Relaxed structures: CaMg14Hf

One point defect at a time was put into CaMg14Hf: Mg vacancy (site 2 of 5); Mg vacancy (site 4 of 5); Mg vacancy (site 5 of 5). The perfect cell has 32 atoms. Its lattice was held, and the atoms relaxed.

CaMg14Hf (P4/mmm), relaxed in r2SCAN:
{"group": "P4/mmm", "cell": {"a": 6.536, "c": 8.73}, "sites": [["Ca", "1a", 0, 0, 0], ["Hf", "1c", 0.5, 0.5, 0], ["Mg", "1b", 0, 0, 0.5], ["Mg", "1d", 0.5, 0.5, 0.5], ["Mg", "2e", 0, 0.5, 0.5], ["Mg", "2f", 0, 0.5, 0], ["Mg", "8r", 0.2607, 0.2607, 0.2558]]}

CaMg14Hf (P4/mmm), relaxed in PBEsol:
{"group": "P4/mmm", "cell": {"a": 6.456, "c": 8.859}, "sites": [["Ca", "1a", 0, 0, 0], ["Hf", "1c", 0.5, 0.5, 0], ["Mg", "1b", 0, 0, 0.5], ["Mg", "1d", 0.5, 0.5, 0.5], ["Mg", "2e", 0, 0.5, 0.5], ["Mg", "2f", 0, 0.5, 0], ["Mg", "8r", 0.2601, 0.2601, 0.253]]}

A neutral Mg vacancy (site 2 of 5) in CaMg14Hf (P4/mmm), 32-atom cell, relaxed in r2SCAN:
{"group": "I4/mmm", "cell": {"a": 9.244, "c": 17.459}, "sites": [["Ca", "4d", 0, 0.5, 0.25], ["Hf", "4e", 0, 0, 0.2505], ["Mg", "2a", 0, 0, 0], ["Mg", "4c", 0, 0.5, 0], ["Mg", "8f", 0.25, 0.25, 0.25], ["Mg", "8h", 0.2441, 0.2441, 0], ["Mg", "16n", 0, 0.2334, 0.3822], ["Mg", "16n", 0, 0.2383, 0.123]]}

A neutral Mg vacancy (site 2 of 5) in CaMg14Hf (P4/mmm), 32-atom cell, relaxed in PBEsol:
{"group": "I4/mmm", "cell": {"a": 9.13, "c": 17.717}, "sites": [["Ca", "4d", 0, 0.5, 0.25], ["Hf", "4e", 0, 0, 0.2504], ["Mg", "2a", 0, 0, 0], ["Mg", "4c", 0, 0.5, 0], ["Mg", "8f", 0.25, 0.25, 0.25], ["Mg", "8h", 0.2464, 0.2464, 0], ["Mg", "16n", 0, 0.235, 0.3799], ["Mg", "16n", 0, 0.2394, 0.124]]}

A neutral Mg vacancy (site 4 of 5) in CaMg14Hf (P4/mmm), 32-atom cell, relaxed in r2SCAN:
{"group": "Fmmm", "cell": {"a": 13.072, "b": 13.072, "c": 17.459}, "sites": [["Ca", "8g", 0.2348, 0, 0], ["Hf", "8h", 0, 0.2469, 0.5], ["Mg", "4b", 0, 0, 0.5], ["Mg", "8c", 0, 0.25, 0.25], ["Mg", "8d", 0.25, 0, 0.25], ["Mg", "8e", 0.25, 0.25, 0], ["Mg", "8f", 0.25, 0.25, 0.25], ["Mg", "8i", 0, 0, 0.2491], ["Mg", "32p", 0.1187, 0.1335, 0.1294], ["Mg", "32p", 0.1208, 0.1278, 0.3729]]}

A neutral Mg vacancy (site 4 of 5) in CaMg14Hf (P4/mmm), 32-atom cell, relaxed in PBEsol:
{"group": "Fmmm", "cell": {"a": 12.912, "b": 12.912, "c": 17.717}, "sites": [["Ca", "8g", 0.2322, 0, 0], ["Hf", "8h", 0, 0.2479, 0.5], ["Mg", "4b", 0, 0, 0.5], ["Mg", "8c", 0, 0.25, 0.25], ["Mg", "8d", 0.25, 0, 0.25], ["Mg", "8e", 0.25, 0.25, 0], ["Mg", "8f", 0.25, 0.25, 0.25], ["Mg", "8i", 0, 0, 0.2504], ["Mg", "32p", 0.1187, 0.1327, 0.1284], ["Mg", "32p", 0.1215, 0.1278, 0.375]]}

A neutral Mg vacancy (site 5 of 5) in CaMg14Hf (P4/mmm), 32-atom cell, relaxed in r2SCAN:
31
Lattice="-6.5362 6.5362 0 -6.5362 -6.5362 0 6.5362 0 8.7297" pbc="T T T"
Ca -6.518 0.018 0.013
Mg -3.227 0.002 0.002
Mg -6.534 3.309 0.002
Ca -6.407 -6.407 0.227
Mg -8.248 -1.712 2.245
Mg -4.814 -1.741 2.19
Mg -1.716 -1.716 2.22
Mg -8.277 1.722 2.19
Mg -4.854 1.682 2.255
Mg -1.824 1.72 2.279
Mg -4.816 4.712 2.279
Mg -3.32 -6.487 4.294
Mg -6.487 -3.32 4.294
Mg -3.305 -3.305 4.336
Mg -6.551 -0.015 4.314
Mg -0.014 -0.014 4.326
Mg -0.023 -3.295 4.383
Mg -3.295 -0.023 4.383
Mg -3.259 3.277 4.45
Mg -1.698 -4.862 6.515
Mg -4.862 -1.698 6.515
Mg -1.711 -1.711 6.486
Mg 1.706 -1.666 6.48
Mg -4.861 1.675 6.513
Mg -1.666 1.706 6.48
Mg 1.712 1.712 6.497
Mg -1.64 4.896 6.526
Mg -0.019 -3.215 8.695
Mg -3.215 -0.019 8.695
Hf -3.262 3.274 8.657
Hf 3.262 3.262 8.726

A neutral Mg vacancy (site 5 of 5) in CaMg14Hf (P4/mmm), 32-atom cell, relaxed in PBEsol:
31
Lattice="-6.4561 6.4561 0 -6.4561 -6.4561 0 6.4561 0 8.8585" pbc="T T T"
Ca -6.434 0.022 0.035
Mg -3.184 0.002 0.007
Mg -6.454 3.272 0.007
Ca -6.322 -6.322 0.236
Mg -4.761 -1.795 2.194
Mg -1.696 -1.696 2.218
Mg -8.251 1.695 2.194
Mg -8.14 -1.684 2.255
Mg -4.794 1.662 2.261
Mg -1.781 1.709 2.289
Mg -4.747 4.675 2.289
Mg -3.269 -6.414 4.382
Mg -6.414 -3.269 4.382
Mg -3.257 -3.257 4.43
Mg -0.032 -3.257 4.427
Mg -6.477 -0.021 4.356
Mg -3.257 -0.032 4.427
Mg -0.009 -0.009 4.364
Mg -3.216 3.24 4.514
Mg -1.665 -4.8 6.642
Mg -4.8 -1.665 6.642
Mg -1.68 -1.68 6.607
Mg 1.672 -1.639 6.597
Mg -4.807 1.649 6.619
Mg -1.639 1.672 6.597
Mg 1.688 1.688 6.622
Mg -1.612 4.844 6.648
Mg -0.016 -3.175 8.823
Mg -3.175 -0.016 8.823
Hf -3.216 3.24 8.754
Hf 3.225 3.225 8.857
